Hexagonal Zr2NbC from first principles

Zr2NbC was built from Zr2TiC (P-6m2; itself made from Ti2AlC by substitution) by replacing Ti by Nb.

Method
Structure relaxed by r2SCAN in our DFT code. Relaxed separately: the hybrid HSE06 (our DFT code), PBEsol (our DFT code) and the machine-learned potential SevenNet-0.

Computing times, on virtual CPUs of a shared Intel Xeon server
Method | k-points | One run
r2SCAN (our DFT code) | 14×14×3 | 1.7 min on 1 CPU
r2SCAN (VASP) | 14×14×3 | not given
PBEsol (our DFT code) | 14×14×3 | 47 s on 1 CPU
r2SCAN+SOC (our DFT code) | 14×14×3 | 1.9 min on 2 CPUs
HSE06 (our DFT code) | 11×11×3 | 91 s on 6 CPUs
HISS (our DFT code) | 11×11×3 | 1.7 min on 6 CPUs
SevenNet-0 | n/a | under 1 s on 1 CPU
One run is the wall time to compute the 8-atom cell from scratch, at fixed geometry with those k-points, plus any analysis of its bands, orbitals and charges, which differs between methods.

The formation energy's elemental references include diamond-cubic C. HSE06 tends to make a metal's bands too wide and its moments too large, so a GGA is often nearer to measurement. The density of states is a broadened average over interpolated bands, and can be 20% or more from the value at the Fermi level itself.

Structure
data_Zr2NbC
_symmetry_space_group_name_H-M 'P-6m2'
_symmetry_Int_Tables_number 187
_cell_length_a 3.203
_cell_length_b 3.203
_cell_length_c 15.773
_cell_angle_alpha 90
_cell_angle_beta 90
_cell_angle_gamma 120
loop_
_atom_site_label
_atom_site_fract_x
_atom_site_fract_y
_atom_site_fract_z
C1 0 0 0.2603
Nb1 0.6667 0.3333 0.3366
Zr1 0.3333 0.6667 0.5
Zr2 0.6667 0.3333 0
Zr3 0.3333 0.6667 0.1739

Properties
Property | Method and value
Formation energy (eV/atom) | r2SCAN gives −0.443, HSE06 gives −0.443, PBEsol gives −0.397, SevenNet-0 gives −0.407
Volume per atom (Å³) | r2SCAN gives 17.52, HSE06 gives 17.36, PBEsol gives 16.96, SevenNet-0 gives 17.69
Bulk modulus (GPa) | SevenNet-0 gives 120
Density of states at E_F (states/eV per atom) | r2SCAN gives 0.95, HSE06 gives 0.78, PBEsol gives 1.00
Highest phonon at Γ (cm⁻¹) | PBEsol gives 597, SevenNet-0 gives 551

It has no band gap in r2SCAN, and the states at the Fermi level are mainly Zr d and Nb d. It has none in HSE06 or HISS either.

Stability
At 0 K, PBEsol finds it unstable, with imaginary vibration at the zone centre (down to 97i cm⁻¹).